Relaxed structures: C5H4N2Se2

Biaxial strain was applied to C5H4N2Se2 in the (010) plane. Positive strain is tensile. The atoms and the rest of the lattice relaxed, so that the only stress is the imposed one.

C5H4N2Se2 (P21/m), relaxed in vdW-DF3-opt2 (Quantum ESPRESSO):
{"group": "P2_1/m", "cell": {"a": 6.653, "b": 5.652, "c": 8.245, "beta": 103.41}, "sites": [["C", "2e", 0.0466, 0.75, 0.4115], ["C", "2e", 0.2311, 0.75, 0.6867], ["C", "2e", 0.2312, 0.75, 0.8582], ["C", "2e", 0.4083, 0.75, 0.4617], ["C", "2e", 0.4188, 0.75, 0.629], ["H", "2e", 0.0991, 0.25, 0.6847], ["H", "2e", 0.2071, 0.75, 0.2232], ["H", "2e", 0.43, 0.25, 0.2825], ["H", "2e", 0.4566, 0.25, 0.593], ["N", "2e", 0.044, 0.75, 0.5692], ["N", "2e", 0.2205, 0.75, 0.3522], ["Se", "2e", 0.0116, 0.25, 0.0651], ["Se", "2e", 0.4888, 0.75, 0.0176]]}

C5H4N2Se2 (P21/m), relaxed in r2SCAN+rVV10 (our DFT code):
{"group": "P2_1/m", "cell": {"a": 6.766, "b": 5.625, "c": 8.203, "beta": 102.94}, "sites": [["C", "2e", 0.0555, 0.75, 0.415], ["C", "2e", 0.2325, 0.75, 0.8611], ["C", "2e", 0.2336, 0.75, 0.6892], ["C", "2e", 0.4083, 0.75, 0.4641], ["C", "2e", 0.4178, 0.75, 0.6312], ["H", "2e", 0.0853, 0.25, 0.6799], ["H", "2e", 0.2141, 0.75, 0.2284], ["H", "2e", 0.4361, 0.25, 0.2814], ["H", "2e", 0.4606, 0.25, 0.5908], ["N", "2e", 0.0522, 0.75, 0.5723], ["N", "2e", 0.2255, 0.75, 0.3553], ["Se", "2e", 0.006, 0.25, 0.0637], ["Se", "2e", 0.4835, 0.75, 0.0181]]}

C5H4N2Se2 (P21/m), relaxed in HSE06+D3(BJ) (our DFT code):
{"group": "P2_1/m", "cell": {"a": 6.92, "b": 5.463, "c": 8.163, "beta": 100.23}, "sites": [["C", "2e", 0.0615, 0.75, 0.4294], ["C", "2e", 0.232, 0.75, 0.8687], ["C", "2e", 0.2333, 0.75, 0.6976], ["C", "2e", 0.4014, 0.75, 0.4645], ["C", "2e", 0.4113, 0.75, 0.6313], ["H", "2e", 0.0747, 0.25, 0.6597], ["H", "2e", 0.2134, 0.75, 0.236], ["H", "2e", 0.4475, 0.25, 0.2869], ["H", "2e", 0.4723, 0.25, 0.596], ["N", "2e", 0.0586, 0.75, 0.5869], ["N", "2e", 0.2249, 0.75, 0.3627], ["Se", "2e", 0.0016, 0.25, 0.0477], ["Se", "2e", 0.4729, 0.75, 0.0165]]}

C5H4N2Se2 (P21/m), -1% biaxial strain in the (010) plane, relaxed in r2SCAN+D3(BJ) (our DFT code):
{"group": "P2_1/m", "cell": {"a": 6.74, "b": 5.655, "c": 8.119, "beta": 102.7}, "sites": [["C", "2e", 0.0508, 0.75, 0.4114], ["C", "2e", 0.2314, 0.75, 0.8605], ["C", "2e", 0.2315, 0.75, 0.6868], ["C", "2e", 0.4044, 0.75, 0.4578], ["C", "2e", 0.4154, 0.75, 0.6267], ["H", "2e", 0.0907, 0.25, 0.6831], ["H", "2e", 0.2072, 0.75, 0.2214], ["H", "2e", 0.4378, 0.25, 0.2864], ["H", "2e", 0.4653, 0.25, 0.5993], ["N", "2e", 0.0488, 0.75, 0.5705], ["N", "2e", 0.2206, 0.75, 0.3499], ["Se", "2e", 0.0078, 0.25, 0.0632], ["Se", "2e", 0.483, 0.75, 0.0171]]}

C5H4N2Se2 (P21/m), -1% biaxial strain in the (010) plane, relaxed in rVV10 (our DFT code):
{"group": "P2_1/m", "cell": {"a": 6.624, "b": 5.796, "c": 8.231, "beta": 103.2}, "sites": [["C", "2e", 0.0395, 0.75, 0.4075], ["C", "2e", 0.2282, 0.75, 0.6817], ["C", "2e", 0.2298, 0.75, 0.8539], ["C", "2e", 0.4031, 0.75, 0.4537], ["C", "2e", 0.4157, 0.75, 0.6216], ["H", "2e", 0.1065, 0.25, 0.6867], ["H", "2e", 0.1976, 0.75, 0.2178], ["H", "2e", 0.4328, 0.25, 0.292], ["H", "2e", 0.4637, 0.25, 0.6026], ["N", "2e", 0.0386, 0.75, 0.5658], ["N", "2e", 0.2132, 0.75, 0.346], ["Se", "2e", 0.0141, 0.25, 0.0667], ["Se", "2e", 0.4895, 0.75, 0.0131]]}

C5H4N2Se2 (P21/m), -1% biaxial strain in the (010) plane, relaxed in vdW-DF3-opt2 (Quantum ESPRESSO):
{"group": "P2_1/m", "cell": {"a": 6.564, "b": 5.685, "c": 8.174, "beta": 103.61}, "sites": [["C", "2e", 0.0401, 0.75, 0.406], ["C", "2e", 0.2285, 0.75, 0.6831], ["C", "2e", 0.2298, 0.75, 0.8561], ["C", "2e", 0.4071, 0.75, 0.4563], ["C", "2e", 0.4185, 0.75, 0.6251], ["H", "2e", 0.1079, 0.25, 0.6913], ["H", "2e", 0.2008, 0.75, 0.2157], ["H", "2e", 0.4277, 0.25, 0.2857], ["H", "2e", 0.4564, 0.25, 0.5991], ["N", "2e", 0.038, 0.75, 0.565], ["N", "2e", 0.2161, 0.75, 0.3462], ["Se", "2e", 0.0149, 0.25, 0.0657], ["Se", "2e", 0.4913, 0.75, 0.0164]]}

C5H4N2Se2 (P21/m), -1% biaxial strain in the (010) plane, relaxed in r2SCAN+rVV10 (our DFT code):
{"group": "P2_1/m", "cell": {"a": 6.713, "b": 5.65, "c": 8.118, "beta": 102.95}, "sites": [["C", "2e", 0.0505, 0.75, 0.4101], ["C", "2e", 0.231, 0.75, 0.8601], ["C", "2e", 0.2314, 0.75, 0.6863], ["C", "2e", 0.4061, 0.75, 0.4585], ["C", "2e", 0.4166, 0.75, 0.6274], ["H", "2e", 0.0916, 0.25, 0.6855], ["H", "2e", 0.2086, 0.75, 0.2209], ["H", "2e", 0.4359, 0.25, 0.2847], ["H", "2e", 0.4625, 0.25, 0.5978], ["N", "2e", 0.0479, 0.75, 0.5691], ["N", "2e", 0.2215, 0.75, 0.3495], ["Se", "2e", 0.0092, 0.25, 0.0644], ["Se", "2e", 0.484, 0.75, 0.0178]]}

C5H4N2Se2 (P21/m), -1% biaxial strain in the (010) plane, relaxed in HSE06+D3(BJ) (our DFT code):
{"group": "P2_1/m", "cell": {"a": 6.831, "b": 5.484, "c": 8.086, "beta": 100.34}, "sites": [["C", "2e", 0.0626, 0.75, 0.4238], ["C", "2e", 0.2324, 0.75, 0.8674], ["C", "2e", 0.2348, 0.75, 0.6949], ["C", "2e", 0.4072, 0.75, 0.4617], ["C", "2e", 0.416, 0.75, 0.6299], ["H", "2e", 0.0747, 0.25, 0.6673], ["H", "2e", 0.2189, 0.75, 0.2304], ["H", "2e", 0.4414, 0.25, 0.2866], ["H", "2e", 0.4642, 0.25, 0.5985], ["N", "2e", 0.0584, 0.75, 0.5826], ["N", "2e", 0.2291, 0.75, 0.3581], ["Se", "2e", 0.0042, 0.25, 0.0498], ["Se", "2e", 0.4759, 0.75, 0.0172]]}

C5H4N2Se2 (P21/m), +1% biaxial strain in the (010) plane, relaxed in r2SCAN+D3(BJ) (our DFT code):
{"group": "P2_1/m", "cell": {"a": 6.876, "b": 5.605, "c": 8.283, "beta": 102.7}, "sites": [["C", "2e", 0.0574, 0.75, 0.4214], ["C", "2e", 0.2334, 0.75, 0.8628], ["C", "2e", 0.2339, 0.75, 0.6924], ["C", "2e", 0.404, 0.75, 0.4675], ["C", "2e", 0.4143, 0.75, 0.6331], ["H", "2e", 0.0814, 0.25, 0.6712], ["H", "2e", 0.2119, 0.75, 0.2352], ["H", "2e", 0.442, 0.25, 0.2815], ["H", "2e", 0.4678, 0.25, 0.5878], ["N", "2e", 0.0553, 0.75, 0.5774], ["N", "2e", 0.2238, 0.75, 0.3607], ["Se", "2e", 0.0015, 0.25, 0.0615], ["Se", "2e", 0.4804, 0.75, 0.0173]]}

C5H4N2Se2 (P21/m), +1% biaxial strain in the (010) plane, relaxed in rVV10 (our DFT code):
{"group": "P2_1/m", "cell": {"a": 6.758, "b": 5.751, "c": 8.397, "beta": 103.2}, "sites": [["C", "2e", 0.0396, 0.75, 0.4186], ["C", "2e", 0.2275, 0.75, 0.6875], ["C", "2e", 0.2309, 0.75, 0.8567], ["C", "2e", 0.3956, 0.75, 0.4611], ["C", "2e", 0.41, 0.75, 0.6261], ["H", "2e", 0.1047, 0.25, 0.6723], ["H", "2e", 0.1919, 0.75, 0.2305], ["H", "2e", 0.4408, 0.25, 0.2902], ["H", "2e", 0.4747, 0.25, 0.5952], ["N", "2e", 0.041, 0.75, 0.5743], ["N", "2e", 0.2084, 0.75, 0.3562], ["Se", "2e", 0.0078, 0.25, 0.0633], ["Se", "2e", 0.4869, 0.75, 0.0123]]}

C5H4N2Se2 (P21/m), +1% biaxial strain in the (010) plane, relaxed in vdW-DF3-opt2 (Quantum ESPRESSO):
{"group": "P2_1/m", "cell": {"a": 6.696, "b": 5.631, "c": 8.339, "beta": 103.61}, "sites": [["C", "2e", 0.0485, 0.75, 0.4166], ["C", "2e", 0.2318, 0.75, 0.6897], ["C", "2e", 0.2319, 0.75, 0.8594], ["C", "2e", 0.4083, 0.75, 0.4674], ["C", "2e", 0.4185, 0.75, 0.6329], ["H", "2e", 0.0965, 0.25, 0.6788], ["H", "2e", 0.2087, 0.75, 0.2308], ["H", "2e", 0.4311, 0.25, 0.2791], ["H", "2e", 0.4571, 0.25, 0.5859], ["N", "2e", 0.046, 0.75, 0.5725], ["N", "2e", 0.2214, 0.75, 0.3582], ["Se", "2e", 0.0095, 0.25, 0.0648], ["Se", "2e", 0.4882, 0.75, 0.0181]]}

C5H4N2Se2 (P21/m), +1% biaxial strain in the (010) plane, relaxed in r2SCAN+rVV10 (our DFT code):
{"group": "P2_1/m", "cell": {"a": 6.849, "b": 5.603, "c": 8.282, "beta": 102.95}, "sites": [["C", "2e", 0.0563, 0.75, 0.4203], ["C", "2e", 0.2329, 0.75, 0.8625], ["C", "2e", 0.2335, 0.75, 0.692], ["C", "2e", 0.4047, 0.75, 0.4678], ["C", "2e", 0.4149, 0.75, 0.6336], ["H", "2e", 0.0832, 0.25, 0.6731], ["H", "2e", 0.2118, 0.75, 0.2345], ["H", "2e", 0.4405, 0.25, 0.2803], ["H", "2e", 0.4661, 0.25, 0.5869], ["N", "2e", 0.0539, 0.75, 0.5763], ["N", "2e", 0.2237, 0.75, 0.3603], ["Se", "2e", 0.0029, 0.25, 0.0624], ["Se", "2e", 0.4814, 0.75, 0.0179]]}

C5H4N2Se2 (P21/m), +1% biaxial strain in the (010) plane, relaxed in HSE06+D3(BJ) (our DFT code):
{"group": "P2_1/m", "cell": {"a": 6.969, "b": 5.449, "c": 8.249, "beta": 100.34}, "sites": [["C", "2e", 0.0628, 0.75, 0.434], ["C", "2e", 0.2322, 0.75, 0.8695], ["C", "2e", 0.2335, 0.75, 0.7001], ["C", "2e", 0.4003, 0.75, 0.4692], ["C", "2e", 0.4102, 0.75, 0.6343], ["H", "2e", 0.0726, 0.25, 0.6542], ["H", "2e", 0.2137, 0.75, 0.2426], ["H", "2e", 0.4495, 0.25, 0.2846], ["H", "2e", 0.4741, 0.25, 0.5903], ["N", "2e", 0.0601, 0.75, 0.59], ["N", "2e", 0.2249, 0.75, 0.3679], ["Se", "2e", 0.0001, 0.75, 0.9524], ["Se", "2e", 0.4716, 0.75, 0.0166]]}

C5H4N2Se2 (P21/m), +2% biaxial strain in the (010) plane, relaxed in r2SCAN+D3(BJ) (our DFT code):
{"group": "P2_1/m", "cell": {"a": 6.944, "b": 5.581, "c": 8.365, "beta": 102.7}, "sites": [["C", "2e", 0.0627, 0.75, 0.4262], ["C", "2e", 0.2346, 0.75, 0.864], ["C", "2e", 0.236, 0.75, 0.6953], ["C", "2e", 0.406, 0.75, 0.4732], ["C", "2e", 0.4152, 0.75, 0.6371], ["H", "2e", 0.0744, 0.25, 0.6659], ["H", "2e", 0.2174, 0.75, 0.2425], ["H", "2e", 0.4428, 0.25, 0.2778], ["H", "2e", 0.4663, 0.25, 0.5807], ["N", "2e", 0.0598, 0.75, 0.5805], ["N", "2e", 0.228, 0.75, 0.3666], ["Se", "2e", 0.0015, 0.75, 0.9387], ["Se", "2e", 0.4792, 0.75, 0.0176]]}

C5H4N2Se2 (P21/m), +2% biaxial strain in the (010) plane, relaxed in rVV10 (our DFT code) (doubtful: the cells may be in different spin or electronic states, so their differences needn't come from the stated change):
{"group": "P2_1/m", "cell": {"a": 6.825, "b": 5.698, "c": 8.48, "beta": 103.2}, "sites": [["C", "2e", 0.0565, 0.75, 0.423], ["C", "2e", 0.2326, 0.75, 0.8588], ["C", "2e", 0.2345, 0.75, 0.6921], ["C", "2e", 0.4098, 0.75, 0.473], ["C", "2e", 0.4184, 0.75, 0.6356], ["H", "2e", 0.084, 0.25, 0.6696], ["H", "2e", 0.2167, 0.75, 0.2418], ["H", "2e", 0.4358, 0.25, 0.2788], ["H", "2e", 0.4587, 0.25, 0.579], ["N", "2e", 0.0529, 0.75, 0.5763], ["N", "2e", 0.227, 0.75, 0.3652], ["Se", "2e", 0.0069, 0.25, 0.0663], ["Se", "2e", 0.4837, 0.75, 0.0169]]}

C5H4N2Se2 (P21/m), +2% biaxial strain in the (010) plane, relaxed in vdW-DF3-opt2 (Quantum ESPRESSO):
{"group": "P2_1/m", "cell": {"a": 6.763, "b": 5.606, "c": 8.422, "beta": 103.61}, "sites": [["C", "2e", 0.0519, 0.75, 0.422], ["C", "2e", 0.2326, 0.75, 0.861], ["C", "2e", 0.233, 0.75, 0.693], ["C", "2e", 0.4081, 0.75, 0.4728], ["C", "2e", 0.418, 0.75, 0.6367], ["H", "2e", 0.0917, 0.25, 0.6724], ["H", "2e", 0.2113, 0.75, 0.2383], ["H", "2e", 0.4332, 0.25, 0.276], ["H", "2e", 0.4584, 0.25, 0.5797], ["N", "2e", 0.0493, 0.75, 0.5764], ["N", "2e", 0.2232, 0.75, 0.3642], ["Se", "2e", 0.0072, 0.25, 0.0645], ["Se", "2e", 0.4865, 0.75, 0.0187]]}

C5H4N2Se2 (P21/m), +2% biaxial strain in the (010) plane, relaxed in r2SCAN+rVV10 (our DFT code):
{"group": "P2_1/m", "cell": {"a": 6.917, "b": 5.579, "c": 8.364, "beta": 102.95}, "sites": [["C", "2e", 0.0604, 0.75, 0.4252], ["C", "2e", 0.234, 0.75, 0.8637], ["C", "2e", 0.2351, 0.75, 0.6949], ["C", "2e", 0.4055, 0.75, 0.473], ["C", "2e", 0.415, 0.75, 0.6371], ["H", "2e", 0.0777, 0.25, 0.6674], ["H", "2e", 0.2153, 0.75, 0.2416], ["H", "2e", 0.4419, 0.25, 0.2774], ["H", "2e", 0.4662, 0.25, 0.5807], ["N", "2e", 0.0577, 0.75, 0.5796], ["N", "2e", 0.2264, 0.75, 0.3659], ["Se", "2e", 0.0001, 0.75, 0.938], ["Se", "2e", 0.4802, 0.75, 0.018]]}

C5H4N2Se2 (P21/m), +2% biaxial strain in the (010) plane, relaxed in HSE06+D3(BJ) (our DFT code):
{"group": "P2_1/m", "cell": {"a": 7.038, "b": 5.43, "c": 8.331, "beta": 100.34}, "sites": [["C", "2e", 0.0682, 0.75, 0.4382], ["C", "2e", 0.233, 0.75, 0.8704], ["C", "2e", 0.2353, 0.75, 0.7028], ["C", "2e", 0.4026, 0.75, 0.4751], ["C", "2e", 0.411, 0.75, 0.6385], ["H", "2e", 0.0653, 0.25, 0.6496], ["H", "2e", 0.2199, 0.75, 0.2499], ["H", "2e", 0.4505, 0.25, 0.2806], ["H", "2e", 0.4722, 0.25, 0.5827], ["N", "2e", 0.0644, 0.75, 0.5926], ["N", "2e", 0.2295, 0.75, 0.3736], ["Se", "2e", 0.0026, 0.75, 0.9524], ["Se", "2e", 0.4701, 0.75, 0.0169]]}

C5H4N2Se2 (P21/m), +2% biaxial strain in the (010) plane, other dimensions held, relaxed in r2SCAN+D3(BJ) (our DFT code):
{"group": "P2_1/m", "cell": {"a": 6.944, "b": 5.627, "c": 8.365, "beta": 102.7}, "sites": [["C", "2e", 0.0525, 0.75, 0.4272], ["C", "2e", 0.2307, 0.75, 0.6949], ["C", "2e", 0.2322, 0.75, 0.8642], ["C", "2e", 0.3953, 0.75, 0.4694], ["C", "2e", 0.4079, 0.75, 0.6338], ["H", "2e", 0.0861, 0.25, 0.6631], ["H", "2e", 0.2017, 0.75, 0.2404], ["H", "2e", 0.4489, 0.25, 0.2828], ["H", "2e", 0.4789, 0.25, 0.5868], ["N", "2e", 0.0527, 0.75, 0.5821], ["N", "2e", 0.2157, 0.75, 0.365], ["Se", "2e", 0.0001, 0.75, 0.9406], ["Se", "2e", 0.4776, 0.75, 0.0161]]}

C5H4N2Se2 (P21/m), +2% biaxial strain in the (010) plane, other dimensions held, relaxed in rVV10 (our DFT code):
{"group": "P2_1/m", "cell": {"a": 6.825, "b": 5.773, "c": 8.48, "beta": 103.2}, "sites": [["C", "2e", 0.0415, 0.75, 0.4233], ["C", "2e", 0.2279, 0.75, 0.6898], ["C", "2e", 0.2316, 0.75, 0.8576], ["C", "2e", 0.394, 0.75, 0.465], ["C", "2e", 0.4085, 0.75, 0.6285], ["H", "2e", 0.1015, 0.25, 0.6665], ["H", "2e", 0.1921, 0.75, 0.2366], ["H", "2e", 0.4437, 0.25, 0.2887], ["H", "2e", 0.4775, 0.25, 0.5907], ["N", "2e", 0.0432, 0.75, 0.5776], ["N", "2e", 0.2084, 0.75, 0.361], ["Se", "2e", 0.0046, 0.25, 0.0623], ["Se", "2e", 0.4855, 0.75, 0.0116]]}

C5H4N2Se2 (P21/m), +2% biaxial strain in the (010) plane, other dimensions held, relaxed in vdW-DF3-opt2 (Quantum ESPRESSO):
{"group": "P2_1/m", "cell": {"a": 6.763, "b": 5.661, "c": 8.422, "beta": 103.61}, "sites": [["C", "2e", 0.0387, 0.75, 0.4222], ["C", "2e", 0.227, 0.75, 0.6909], ["C", "2e", 0.2316, 0.75, 0.8598], ["C", "2e", 0.3942, 0.75, 0.4658], ["C", "2e", 0.4091, 0.75, 0.6304], ["H", "2e", 0.107, 0.25, 0.6699], ["H", "2e", 0.1896, 0.75, 0.2336], ["H", "2e", 0.4403, 0.25, 0.2847], ["H", "2e", 0.4749, 0.25, 0.5899], ["N", "2e", 0.0407, 0.75, 0.5774], ["N", "2e", 0.207, 0.75, 0.3604], ["Se", "2e", 0.0052, 0.25, 0.0609], ["Se", "2e", 0.4879, 0.75, 0.014]]}

C5H4N2Se2 (P21/m), +2% biaxial strain in the (010) plane, other dimensions held, relaxed in r2SCAN+rVV10 (our DFT code):
{"group": "P2_1/m", "cell": {"a": 6.917, "b": 5.624, "c": 8.364, "beta": 102.95}, "sites": [["C", "2e", 0.0518, 0.75, 0.4259], ["C", "2e", 0.2305, 0.75, 0.6944], ["C", "2e", 0.232, 0.75, 0.8637], ["C", "2e", 0.3964, 0.75, 0.4697], ["C", "2e", 0.4089, 0.75, 0.6343], ["H", "2e", 0.0875, 0.25, 0.6652], ["H", "2e", 0.2022, 0.75, 0.2397], ["H", "2e", 0.4471, 0.25, 0.2816], ["H", "2e", 0.4768, 0.25, 0.5859], ["N", "2e", 0.0517, 0.75, 0.5809], ["N", "2e", 0.2161, 0.75, 0.3645], ["Se", "2e", 0.0012, 0.25, 0.0606], ["Se", "2e", 0.4788, 0.75, 0.0166]]}

C5H4N2Se2 (P21/m), +2% biaxial strain in the (010) plane, other dimensions held, relaxed in HSE06+D3(BJ) (our DFT code):
{"group": "P2_1/m", "cell": {"a": 7.038, "b": 5.463, "c": 8.331, "beta": 100.34}, "sites": [["C", "2e", 0.063, 0.75, 0.439], ["C", "2e", 0.232, 0.75, 0.8707], ["C", "2e", 0.2326, 0.75, 0.7027], ["C", "2e", 0.3971, 0.75, 0.4732], ["C", "2e", 0.4073, 0.75, 0.6368], ["H", "2e", 0.0714, 0.25, 0.6479], ["H", "2e", 0.2115, 0.75, 0.2489], ["H", "2e", 0.4536, 0.25, 0.2832], ["H", "2e", 0.4786, 0.25, 0.5858], ["N", "2e", 0.0608, 0.75, 0.5936], ["N", "2e", 0.2232, 0.75, 0.3729], ["Se", "2e", 0.0024, 0.75, 0.9539], ["Se", "2e", 0.4695, 0.75, 0.0161]]}
